Relaxed structures: NaCuHfSe3

A uniaxial stress strained NaCuHfSe3 along [001]. Positive strain is tensile. The atoms and the rest of the lattice relaxed, so that the only stress is the imposed one.

NaCuHfSe3 (Pnma), relaxed in PBEsol (GPAW):
{"group": "Pnma", "cell": {"a": 13.456, "b": 3.795, "c": 10.153}, "sites": [["Cu", "4c", 0.008, 0.75, 0.0916], ["Hf", "4c", 0.0102, 0.25, 0.3216], ["Na", "4c", 0.2273, 0.25, 0.0482], ["Se", "4c", 0.1026, 0.25, 0.564], ["Se", "4c", 0.1065, 0.75, 0.8808], ["Se", "4c", 0.1389, 0.75, 0.2551]]}

NaCuHfSe3 (Pnma), +1.2% uniaxial strain along [001], relaxed in PBEsol (GPAW):
{"group": "Pnma", "cell": {"a": 13.396, "b": 3.787, "c": 10.274}, "sites": [["Cu", "4c", 0.009, 0.75, 0.0918], ["Hf", "4c", 0.0094, 0.25, 0.3213], ["Na", "4c", 0.2262, 0.25, 0.0488], ["Se", "4c", 0.1027, 0.25, 0.5629], ["Se", "4c", 0.1061, 0.75, 0.8808], ["Se", "4c", 0.139, 0.75, 0.2557]]}

NaCuHfSe3 (Pnma), +2.4% uniaxial strain along [001], relaxed in PBEsol (GPAW):
{"group": "Pnma", "cell": {"a": 13.337, "b": 3.78, "c": 10.396}, "sites": [["Cu", "4c", 0.0099, 0.75, 0.0919], ["Hf", "4c", 0.0086, 0.25, 0.3209], ["Na", "4c", 0.2251, 0.25, 0.0494], ["Se", "4c", 0.1027, 0.25, 0.5619], ["Se", "4c", 0.1057, 0.75, 0.8808], ["Se", "4c", 0.139, 0.75, 0.2562]]}

NaCuHfSe3 (Pnma), +3.6% uniaxial strain along [001], relaxed in PBEsol (GPAW):
{"group": "Pnma", "cell": {"a": 13.278, "b": 3.773, "c": 10.518}, "sites": [["Cu", "4c", 0.0108, 0.75, 0.092], ["Hf", "4c", 0.0077, 0.25, 0.3205], ["Na", "4c", 0.2242, 0.25, 0.05], ["Se", "4c", 0.1027, 0.25, 0.561], ["Se", "4c", 0.1054, 0.75, 0.8808], ["Se", "4c", 0.139, 0.75, 0.2567]]}

NaCuHfSe3 (Pnma), +3.6% uniaxial strain along [001], other dimensions held, relaxed in PBEsol (GPAW):
{"group": "Pnma", "cell": {"a": 13.455, "b": 3.795, "c": 10.518}, "sites": [["Cu", "4c", 0.0098, 0.75, 0.092], ["Hf", "4c", 0.0074, 0.25, 0.3204], ["Na", "4c", 0.2251, 0.25, 0.0499], ["Se", "4c", 0.1016, 0.25, 0.5612], ["Se", "4c", 0.1041, 0.75, 0.8813], ["Se", "4c", 0.1365, 0.75, 0.2563]]}
